Sc5Cu4Al (P4/mmm)

The starting structure is a calculated one from the Alexandria database (agm003642867).

How was it computed?
We optimised the atoms and lattice with plane-wave r2SCAN in our DFT code, keeping the symmetry. For comparison we relaxed it with the hybrid HSE06 (our DFT code), PBEsol (our DFT code) and the machine-learned potential PET-OMat-S.

Computing times, on virtual CPUs of a shared AMD EPYC server
Method | k-points | One run
r2SCAN (our DFT code) | 10×10×2 | 74 s on 1 CPU
r2SCAN (VASP) | 10×10×2 | not given
PBEsol (our DFT code) | 10×10×2 | 37 s on 1 CPU
r2SCAN+D3(BJ)-ATM (our DFT code) | 10×10×2 | 2.1 min on 1 CPU
HISS (our DFT code) | 10×10×2 | 91 s on 6 CPUs
HSE06 (our DFT code) | 10×10×2 | 83 s on 6 CPUs
PET-OMat-S | n/a | under 1 s on 1 CPU
One run is the wall time to compute the 10-atom cell from scratch, at fixed geometry with those k-points, plus any analysis of its bands, orbitals and charges, which differs between methods.

HSE06 tends to make a metal's bands too wide and its moments too large, so a GGA is often nearer to measurement. The density of states is a broadened average over interpolated bands, and can be 20% or more from the value at the Fermi level itself.

Where are the atoms?
{"space_group": "P4/mmm (No. 123)", "abc_angstrom": [3.241, 3.241, 16.622], "angles": [90, 90, 90], "sites": [["Al", "1d", 0.5, 0.5, 0.5], ["Sc", "1a", 0, 0, 0], ["Sc", "2g", 0, 0, 0.1949], ["Sc", "2g", 0, 0, 0.3889], ["Cu", "2h", 0.5, 0.5, 0.0961], ["Cu", "2h", 0.5, 0.5, 0.2945]]}

What does the calculation predict?
Property | r2SCAN | HSE06 | PBEsol | PET-OMat-S
Formation energy (eV/atom) | −0.332 | −0.331 | −0.311 | −0.311
Volume per atom (Å³) | 17.46 | 17.84 | 17.02 | 17.65
Bulk modulus (GPa) | n/a | n/a | 94 | 84
Density of states at E_F (states/eV per atom) | 0.65 | 0.54 | 0.70 | n/a
Shear modulus (GPa) | n/a | n/a | 44 | 38
Debye temperature from elasticity (K) | n/a | n/a | 386 | 359
Highest phonon at Γ (cm⁻¹) | n/a | n/a | 289 | 275

It has no band gap in r2SCAN. It has none in HISS or HSE06 either.

What is known of its stability?
At 0 K, PBEsol finds no imaginary vibration at the zone centre, though PET-OMat-S finds a vibration that is very soft or unstable.